Relaxed structures from a DFT study of Ge on Sb's site in AlSb (F-43m)

They can include metastable forms, forms that only their symmetry keeps from distorting, and reference structures, such as a clean host or a free molecule. Many lattices were held, and may come from another functional.

A supercell with the defect (32 Al, 1 Ge and 31 Sb atoms, charge -1), relaxed in r2SCAN:
64
Lattice="0 12.3673 0 -12.3673 0 0 0 0 12.3673" pbc="T T T"
Al -6.199 0 0.002
Al -3.077 3.095 0.005
Al -6.192 6.174 0.004
Al -0.001 6.174 0.002
Al -9.275 9.293 0
Al -3.08 9.289 0.007
Al -12.253 0.116 0.115
Al -9.39 2.982 0.114
Ge -10.821 1.55 1.546
Sb -4.639 1.547 1.546
Sb -7.757 4.619 1.526
Sb -10.822 7.734 1.547
Sb -4.637 7.731 1.546
Sb -1.521 10.849 1.529
Sb -1.521 4.617 1.566
Sb -7.755 10.847 1.566
Al -9.39 0.117 2.978
Al -12.254 2.982 2.978
Al -3.078 0.001 3.091
Al -6.202 3.094 3.086
Al -9.276 6.174 3.091
Al -3.082 6.175 3.087
Al -6.195 9.288 3.085
Al 0 9.294 3.093
Sb -7.758 1.535 4.611
Sb -1.518 1.56 4.61
Sb -10.84 4.618 4.612
Sb -4.638 4.629 4.632
Sb -7.73 7.73 4.637
Sb -1.545 7.732 4.637
Sb -10.803 10.85 4.614
Sb -4.639 10.826 4.637
Al -6.197 0.012 6.17
Al 0.001 0.001 6.171
Al -9.281 3.094 6.167
Al -3.079 3.079 6.168
Al -12.361 6.175 6.174
Al -6.185 6.177 6.182
Al -9.282 9.289 6.172
Al -3.091 9.28 6.184
Sb -10.822 1.547 7.731
Sb -4.638 1.546 7.73
Sb -7.734 4.629 7.73
Sb -1.542 4.628 7.726
Sb -10.821 7.731 7.73
Sb -4.638 7.728 7.73
Sb -7.731 10.826 7.729
Sb -1.544 10.827 7.733
Al -9.277 0 9.29
Al -3.078 0.013 9.291
Al -12.364 3.094 9.293
Al -6.198 3.079 9.288
Al -9.281 6.174 9.286
Al -3.089 6.177 9.275
Al -12.36 9.288 9.287
Al -6.183 9.279 9.276
Sb -10.805 4.619 10.85
Sb -4.639 4.629 10.823
Sb -7.731 7.732 10.823
Sb -1.545 7.73 10.823
Sb -10.84 10.848 10.848
Sb -4.637 10.827 10.825
Sb -1.518 1.536 10.852
Sb -7.758 1.56 10.851

A supercell with the defect (108 Al, 1 Ge and 107 Sb atoms, charge -1), relaxed in r2SCAN:
216
Lattice="0 18.5509 0 -18.5509 0 0 0 0 18.5509" pbc="T T T"
Al -12.391 -0.001 -0.001
Al -6.176 0.005 0.005
Al -9.283 3.087 0.005
Al -3.068 3.093 -0.001
Al -12.389 6.162 0.008
Al -6.179 6.18 0.001
Al -0.001 6.16 -0.001
Al -15.464 9.268 0.005
Al -9.28 9.271 0.003
Al -3.088 9.271 0.001
Al -18.546 12.375 0.005
Al -12.371 12.372 0.001
Al -6.178 12.372 0.003
Al -15.458 15.483 -0.001
Al -9.279 15.463 0.001
Al -3.07 15.481 0.008
Al -18.434 0.117 0.117
Al -15.576 2.975 0.117
Ge -17.005 1.546 1.546
Sb -10.838 1.546 1.546
Sb -4.621 1.546 1.546
Sb -13.944 4.607 1.529
Sb -7.73 4.635 1.546
Sb -17.005 7.713 1.546
Sb -10.833 7.718 1.542
Sb -13.916 10.821 1.546
Sb -7.73 10.821 1.546
Sb -1.544 10.821 1.546
Sb -17.005 13.93 1.546
Sb -4.627 13.924 1.542
Sb -7.73 17.007 1.546
Sb -1.516 17.035 1.529
Sb -1.516 4.607 1.563
Sb -4.627 7.718 1.55
Sb -10.833 13.924 1.55
Sb -13.944 17.035 1.563
Al -15.576 0.117 2.975
Al -18.434 2.975 2.975
Al -9.283 0.005 3.087
Al -3.068 -0.001 3.093
Al -12.391 3.093 3.093
Al -6.176 3.087 3.087
Al -15.458 6.16 3.093
Al -9.279 6.18 3.091
Al -3.07 6.162 3.083
Al -18.546 9.268 3.087
Al -12.371 9.271 3.091
Al -6.178 9.271 3.088
Al -15.464 12.375 3.087
Al -9.28 12.372 3.088
Al -3.088 12.372 3.091
Al -12.389 15.481 3.083
Al -6.179 15.463 3.091
Al -0.001 15.483 3.093
Sb -13.944 1.529 4.608
Sb -7.73 1.546 4.635
Sb -1.516 1.563 4.608
Sb -17.022 4.607 4.608
Sb -10.827 4.633 4.633
Sb -4.633 4.635 4.635
Sb -13.918 7.724 4.633
Sb -7.73 7.728 4.636
Sb -1.544 7.724 4.635
Sb -17.005 10.821 4.635
Sb -10.823 10.821 4.636
Sb -4.636 10.821 4.636
Sb -13.916 13.918 4.635
Sb -7.73 13.915 4.636
Sb -1.542 13.919 4.633
Sb -16.988 17.035 4.608
Sb -10.827 17.007 4.635
Sb -4.632 17.009 4.633
Al -12.389 0.009 6.162
Al -6.179 0.001 6.18
Al -0.001 -0.001 6.159
Al -15.458 3.093 6.159
Al -9.279 3.091 6.18
Al -3.07 3.084 6.162
Al -18.542 6.162 6.162
Al -12.37 6.181 6.181
Al -6.18 6.18 6.179
Al -15.46 9.271 6.18
Al -9.276 9.275 6.181
Al -3.088 9.273 6.179
Al -12.371 12.37 6.179
Al -6.183 12.368 6.181
Al 0.001 12.372 6.18
Al -15.467 15.481 6.162
Al -9.278 15.463 6.179
Al -3.089 15.462 6.181
Sb -17.005 1.546 7.713
Sb -10.833 1.542 7.718
Sb -4.627 1.55 7.718
Sb -13.918 4.633 7.724
Sb -7.73 4.636 7.728
Sb -1.544 4.635 7.724
Sb -17.009 7.718 7.718
Sb -10.822 7.729 7.729
Sb -4.637 7.728 7.729
Sb -13.915 10.821 7.728
Sb -7.73 10.821 7.729
Sb -1.544 10.821 7.728
Sb -17.001 13.924 7.718
Sb -10.823 13.914 7.729
Sb -4.637 13.914 7.729
Sb -13.916 17.007 7.724
Sb -7.73 17.007 7.728
Sb -1.542 17.009 7.724
Al -15.464 0.005 9.268
Al -9.28 0.004 9.27
Al -3.088 0.001 9.271
Al -18.546 3.087 9.268
Al -12.371 3.091 9.271
Al -6.178 3.088 9.27
Al -15.46 6.18 9.271
Al -9.276 6.182 9.275
Al -3.088 6.18 9.272
Al -18.547 9.271 9.27
Al -12.369 9.275 9.275
Al -6.182 9.275 9.274
Al -15.462 12.372 9.27
Al -9.276 12.368 9.274
Al -3.09 12.368 9.275
Al -12.371 15.463 9.272
Al -6.183 15.461 9.275
Al 0.001 15.463 9.271
Sb -13.916 1.546 10.822
Sb -7.73 1.546 10.822
Sb -1.544 1.546 10.822
Sb -17.005 4.635 10.822
Sb -10.823 4.636 10.822
Sb -4.636 4.636 10.822
Sb -13.915 7.728 10.822
Sb -7.73 7.729 10.822
Sb -1.544 7.728 10.822
Sb -17.005 10.821 10.822
Sb -10.822 10.821 10.822
Sb -4.637 10.821 10.822
Sb -13.915 13.915 10.822
Sb -7.73 13.914 10.822
Sb -1.544 13.915 10.822
Sb -17.005 17.007 10.822
Sb -10.823 17.007 10.822
Sb -4.636 17.007 10.822
Al -18.546 0.005 12.374
Al -12.371 0.001 12.371
Al -6.178 0.004 12.372
Al -15.464 3.087 12.374
Al -9.28 3.088 12.372
Al -3.088 3.091 12.371
Al -12.371 6.18 12.37
Al -6.183 6.182 12.368
Al 0.001 6.18 12.371
Al -15.462 9.271 12.372
Al -9.276 9.275 12.368
Al -3.09 9.275 12.368
Al -18.547 12.372 12.372
Al -12.369 12.368 12.368
Al -6.182 12.368 12.368
Al -15.46 15.463 12.371
Al -9.276 15.461 12.368
Al -3.088 15.463 12.37
Sb -17.005 1.546 13.93
Sb -10.833 1.55 13.925
Sb -4.627 1.542 13.925
Sb -13.916 4.635 13.919
Sb -7.73 4.636 13.915
Sb -1.542 4.633 13.919
Sb -17.001 7.718 13.925
Sb -10.823 7.728 13.915
Sb -4.637 7.729 13.914
Sb -13.915 10.821 13.915
Sb -7.73 10.821 13.914
Sb -1.544 10.821 13.915
Sb -17.009 13.924 13.925
Sb -10.822 13.914 13.914
Sb -4.637 13.914 13.915
Sb -13.918 17.009 13.919
Sb -7.73 17.007 13.915
Sb -1.544 17.007 13.919
Al -15.458 -0.001 15.483
Al -9.279 0.001 15.462
Al -3.07 0.009 15.481
Al -12.389 3.084 15.481
Al -6.179 3.091 15.462
Al -0.001 3.093 15.483
Al -15.467 6.162 15.481
Al -9.278 6.18 15.463
Al -3.089 6.181 15.461
Al -12.371 9.273 15.463
Al -6.183 9.275 15.461
Al 0.001 9.271 15.462
Al -15.46 12.372 15.462
Al -9.276 12.368 15.461
Al -3.088 12.37 15.463
Al -18.542 15.481 15.481
Al -12.37 15.462 15.461
Al -6.18 15.463 15.463
Sb -7.73 1.546 17.008
Sb -1.516 1.529 17.035
Sb -13.944 1.563 17.035
Sb -16.988 4.607 17.035
Sb -10.827 4.635 17.008
Sb -4.632 4.633 17.01
Sb -13.916 7.724 17.008
Sb -7.73 7.728 17.007
Sb -1.542 7.724 17.01
Sb -17.005 10.821 17.008
Sb -10.823 10.821 17.007
Sb -4.636 10.821 17.007
Sb -13.918 13.919 17.01
Sb -7.73 13.915 17.007
Sb -1.544 13.918 17.008
Sb -17.022 17.035 17.035
Sb -10.827 17.009 17.01
Sb -4.633 17.007 17.008

A supercell with the defect (32 Al, 1 Ge and 31 Sb atoms, charge -1), relaxed in HSE06 with r2SCAN's correction to the forces for the k-mesh:
64
Lattice="0 12.3073 0 -12.3073 0 0 0 0 12.3073" pbc="T T T"
Al -6.168 0.003 -0.001
Al -3.061 3.075 0
Al -6.164 6.144 0.007
Al 0.001 6.144 0.001
Al -9.232 9.249 0.001
Al -3.065 9.244 0.01
Al -12.198 0.11 0.11
Al -9.336 2.975 0.108
Ge -10.767 1.543 1.54
Sb -4.616 1.54 1.539
Sb -7.716 4.596 1.525
Sb -10.771 7.698 1.54
Sb -4.615 7.692 1.539
Sb -1.514 10.795 1.524
Sb -1.514 4.592 1.552
Sb -7.716 10.795 1.555
Al -9.337 0.11 2.97
Al -12.199 2.973 2.97
Al -3.061 0.004 3.076
Al -6.17 3.077 3.076
Al -9.233 6.144 3.076
Al -3.066 6.14 3.067
Al -6.164 9.244 3.067
Al -0.001 9.248 3.079
Sb -7.717 1.524 4.594
Sb -1.514 1.558 4.592
Sb -10.786 4.595 4.593
Sb -4.614 4.609 4.613
Sb -7.696 7.697 4.611
Sb -1.536 7.688 4.611
Sb -10.752 10.795 4.592
Sb -4.617 10.774 4.61
Al -6.165 0.009 6.143
Al 0.001 0.002 6.138
Al -9.233 3.077 6.139
Al -3.065 3.068 6.145
Al -12.301 6.142 6.146
Al -6.158 6.151 6.149
Al -9.238 9.244 6.143
Al -3.078 9.229 6.148
Sb -10.774 1.543 7.693
Sb -4.613 1.534 7.694
Sb -7.695 4.609 7.692
Sb -1.539 4.612 7.698
Sb -10.768 7.692 7.692
Sb -4.621 7.693 7.692
Sb -7.698 10.776 7.694
Sb -1.534 10.766 7.687
Al -9.234 0.006 9.246
Al -3.061 0.004 9.239
Al -6.163 3.067 9.24
Al 0 3.079 9.249
Al -9.236 6.143 9.24
Al -3.078 6.155 9.235
Al -12.297 9.242 9.24
Al -6.158 9.236 9.234
Sb -1.514 1.52 10.794
Sb -7.717 1.558 10.794
Sb -10.753 4.596 10.794
Sb -4.617 4.609 10.773
Sb -7.697 7.693 10.774
Sb -1.535 7.697 10.773
Sb -10.786 10.795 10.793
Sb -4.614 10.773 10.773

A supercell with the defect (32 Al, 1 Ge and 31 Sb atoms, charge -1), relaxed in PBEsol with r2SCAN's correction to the forces for the k-mesh:
64
Lattice="0 12.3379 0 -12.3379 0 0 0 0 12.3379" pbc="T T T"
Al -6.186 0.002 0.002
Al -3.067 3.083 0.002
Al -12.336 6.152 0.002
Al -6.18 6.158 0.008
Al -9.255 9.271 0.002
Al -3.073 9.265 0.008
Al -12.227 0.111 0.111
Al -9.364 2.973 0.111
Ge -10.796 1.542 1.542
Sb -4.627 1.542 1.542
Sb -7.738 4.6 1.522
Sb -10.796 7.711 1.542
Sb -4.627 7.711 1.542
Sb -1.516 10.822 1.522
Sb -1.516 4.6 1.562
Sb -7.738 10.822 1.562
Al -9.364 0.111 2.973
Al -12.227 2.973 2.973
Al -3.067 0.002 3.082
Al -6.186 3.083 3.082
Al -9.255 6.152 3.082
Al -3.073 6.158 3.076
Al -12.336 9.271 3.082
Al -6.18 9.265 3.076
Sb -7.738 1.522 4.601
Sb -1.516 1.562 4.601
Sb -10.816 4.6 4.601
Sb -4.627 4.621 4.621
Sb -7.717 7.711 4.621
Sb -1.537 7.712 4.621
Sb -10.776 10.822 4.601
Sb -4.626 10.801 4.621
Al -12.336 0.002 6.152
Al -6.18 0.008 6.158
Al -9.255 3.083 6.152
Al -3.073 3.077 6.158
Al -12.33 6.158 6.158
Al -6.172 6.166 6.166
Al -9.261 9.265 6.158
Al -3.081 9.257 6.166
Sb -10.796 1.542 7.711
Sb -4.627 1.542 7.711
Sb -7.717 4.621 7.711
Sb -1.537 4.621 7.712
Sb -10.796 7.711 7.711
Sb -4.627 7.711 7.711
Sb -7.717 10.801 7.712
Sb -1.537 10.801 7.711
Al -9.255 0.002 9.27
Al -3.073 0.008 9.264
Al -12.336 3.083 9.27
Al -6.18 3.077 9.264
Al -9.261 6.158 9.264
Al -3.081 6.166 9.256
Al -12.33 9.265 9.264
Al -6.172 9.257 9.256
Sb -1.516 1.522 10.822
Sb -7.738 1.562 10.822
Sb -10.776 4.6 10.822
Sb -4.626 4.621 10.802
Sb -7.717 7.712 10.802
Sb -1.537 7.711 10.802
Sb -10.816 10.822 10.822
Sb -4.627 10.801 10.802
